Gd2RhAs3 (Pnma)

The starting structure is that of Ce2AuP3 (Pnma), with Ce replaced by Gd, Au replaced by Rh, and P replaced by As.

VASP relaxed the atoms and the lattice in PBE+U, with PBE PAW potentials (As, Rh_pv, Gd), a 520 eV cutoff, Gaussian smearing of 0.1 eV, U = 6 eV on Gd f and 4×7×2 k-points along the computed cell's own vectors. The spins are collinear and spin–orbit coupling is left out, so no moment has an orbital part. An atom's moment is the part within a sphere round it, so the atoms' moments needn't add up to the cell's. In a test, a search of spin orders like the one below ended with antiparallel spins for three in four known antiferromagnets, and with parallel ones for seven in eight ferromagnets.

Computing times, on virtual CPUs of a shared Intel Xeon server
Method | k-points | Work | Runs | Total CPU time
PBE+U (VASP) | 4×7×2 | 1 cell of 24 atoms, relaxed | 7 | 51 h
A total includes any relaxation, mostly from another method's geometry, and further runs for band edges, spin states, other properties or references, whose cells and meshes can differ.

The PBE+U formation energy is against the pure elements, each relaxed by the same method, and has no fitted corrections. In a test on known compounds, such values lay typically 0.05 eV per atom from measured enthalpies, and over 0.18 in one case of ten. It doesn't show whether the crystal is stable against other compounds.

The crystal is orthorhombic (Pnma). Its 24-atom cell in POSCAR format:
Gd2RhAs3
1.0
7.4885 0 0
0 4.1798 0
0 0 17.2841
As Rh Gd
12 4 8
Direct
0.9118 0.25 0.6012
0.2371 0.25 0.2095
0.5882 0.75 0.1012
0.7629 0.75 0.7905
0.2629 0.75 0.7095
0.4118 0.25 0.8988
0.0728 0.25 0.0845
0.0882 0.75 0.3988
0.4272 0.75 0.5845
0.7371 0.25 0.2905
0.9272 0.75 0.9155
0.5728 0.25 0.4155
0.5607 0.25 0.1742
0.4393 0.75 0.8258
0.0607 0.25 0.3258
0.9393 0.75 0.6742
0.7308 0.25 0.001
0.4223 0.75 0.3092
0.7692 0.75 0.501
0.9223 0.75 0.1908
0.0777 0.25 0.8092
0.5777 0.25 0.6908
0.2692 0.75 0.999
0.2308 0.25 0.499

Spin moments in μB, in the same order of atoms:
PBE+U: 0.00 0.00 0.00 0.00 0.00 0.00 0.03 0.00 0.03 0.00 −0.03 −0.03 −0.03 0.03 0.03 −0.03 6.90 6.90 6.90 −6.90 6.90 −6.90 −6.90 −6.90

Net spin moment of the 24-atom cell: PBE+U gives 0.00 μB
Formation energy: PBE+U gives −0.984 eV/atom
Volume: PBE+U gives 22.54 Å³ per atom

In PBE+U the state given has antiparallel spins that cancel, and no gap or one of under 0.1 eV. Its spins started with sizes of 7 μB on Gd. The crystal was first relaxed from a start with parallel spins, and two other patterns of signs were then tried at that geometry. The lower lay 4 meV per atom of Gd below the first state, so it was relaxed in its turn and is the one given. The first had parallel spins, with a net moment of 56.45 μB for this cell. So small a difference leaves the true order open. The relaxation kept the symmetry of the atoms and their starting spins. Any distortions of under 0.02 Å were then averaged out.